Relaxed structures: BaPdO3

Films of BaPdO3 were cut with (100) or (110) faces. Each has the bulk's composition, and bare surfaces. Indices refer to the conventional cell of the ordered crystal (C2/m). The in-plane lattice was held at the bulk's, and all atoms relaxed.

BaPdO3 (C2/m), relaxed in r2SCAN+SOC:
{"group": "C2/m", "cell": {"a": 10.014, "b": 5.702, "c": 5.316, "beta": 100.16}, "sites": [["Ba", "4i", 0.1679, 0.5, 0.7379], ["O", "4i", 0.1537, 0, 0.803], ["O", "8j", 0.0774, 0.2298, 0.2779], ["Pd", "2a", 0, 0, 0], ["Pd", "2c", 0, 0, 0.5]]}

The (100) surface of BaPdO3 (C2/m), 9.7 Å film, relaxed in r2SCAN+SOC:
20
Lattice="5.7029 0 0 0 5.3173 0 0 0 21.1599" pbc="T T F"
O 2.851 0.346 6.589
Ba 0 5.171 6.717
O 1.51 3.045 7.389
O 4.193 3.045 7.389
Pd 2.851 1.701 8.068
Pd 2.851 4.348 8.1
O 1.528 0.383 8.839
O 4.175 0.383 8.839
O 2.851 3.017 9.625
Ba 0 2.481 9.806
Ba 2.851 5.123 11.354
O 0 4.588 11.535
O 1.324 1.905 12.32
O 4.379 1.905 12.32
Pd 0 0.586 13.092
Pd 0 3.256 13.06
O 1.341 4.559 13.771
O 4.362 4.559 13.771
Ba 2.851 2.433 14.443
O 0 1.941 14.571

The (110) surface of BaPdO3 (C2/m), 9.7 Å film, relaxed in HSE06:
20
Lattice="5.2957 0.0243 0 -0.9813 5.6966 0 0 0 21.0966" pbc="T T F"
O 3.04 2.846 6.566
Ba 2.477 5.711 6.679
O 0.361 1.506 7.362
O 0.385 4.167 7.361
Pd 1.696 2.834 8.034
Pd 4.357 2.863 8.051
O 3.021 1.539 8.784
O 3.019 4.162 8.784
O 0.407 2.843 9.561
Ba -0.244 5.673 9.768
Ba 2.559 2.871 11.329
O 1.908 5.701 11.536
O 0.275 1.309 12.312
O -0.704 4.382 12.312
Pd 3.254 5.705 13.046
Pd 1.6 0.013 13.063
O 2.935 1.341 13.734
O 1.93 4.377 13.736
Ba -0.163 2.833 14.418
O 0.256 0.001 14.531

The (110) surface of BaPdO3 (C2/m), 9.7 Å film, relaxed in PBEsol:
20
Lattice="5.337 -0.0002 0 -1.0139 5.6222 0 0 0 21.0966" pbc="T T F"
O 3.047 2.796 6.591
Ba 2.484 5.618 6.72
O 0.336 1.46 7.388
O 0.376 4.134 7.388
Pd 1.692 2.786 8.064
Pd 4.371 2.806 8.088
O 3.018 1.48 8.825
O 3.028 4.116 8.828
O 0.393 2.802 9.601
Ba -0.25 5.589 9.774
Ba 2.545 2.826 11.323
O 1.902 5.612 11.495
O 0.292 1.313 12.272
O -0.732 4.299 12.269
Pd 1.618 0.007 13.032
Pd 3.261 5.609 13.009
O 2.973 1.332 13.709
O 1.919 4.281 13.709
Ba -0.189 2.797 14.377
O -0.751 5.619 14.506

The (110) surface of BaPdO3 (C2/m), 9.7 Å film, relaxed in r2SCAN:
20
Lattice="5.316 0.0602 0 -0.9464 5.6828 0 0 0 21.0966" pbc="T T F"
O 3.045 2.868 6.548
Ba 2.503 5.721 6.668
O 0.369 1.49 7.35
O 0.373 4.186 7.35
Pd 1.698 2.845 8.036
Pd 4.369 2.892 8.052
O 3.038 1.541 8.801
O 3.019 4.198 8.8
O 0.4 2.845 9.584
Ba -0.233 5.671 9.772
Ba 2.615 2.878 11.325
O 1.981 5.703 11.513
O 0.29 1.325 12.295
O -0.637 4.351 12.297
Pd 3.328 5.717 13.045
Pd 1.63 0.021 13.06
O 2.959 1.376 13.746
O 2.009 4.362 13.746
Ba -0.121 2.828 14.429
O -0.664 5.681 14.549

The (110) surface of BaPdO3 (C2/m), 9.7 Å film, relaxed in r2SCAN+SOC:
20
Lattice="5.3171 0.0554 0 -0.9518 5.6837 0 0 0 21.0966" pbc="T T F"
O 3.044 2.865 6.548
Ba 2.499 5.719 6.667
O 0.366 1.489 7.35
O 0.372 4.186 7.35
Pd 1.696 2.843 8.036
Pd 4.368 2.888 8.052
O 3.035 1.538 8.801
O 3.018 4.195 8.8
O 0.398 2.845 9.583
Ba -0.237 5.671 9.771
Ba 2.611 2.876 11.325
O 1.976 5.702 11.513
O 0.291 1.325 12.295
O -0.643 4.352 12.297
Pd 3.324 5.714 13.045
Pd 1.63 0.02 13.061
O 2.961 1.374 13.746
O 2.003 4.36 13.747
Ba -0.124 2.828 14.429
O -0.669 5.682 14.549
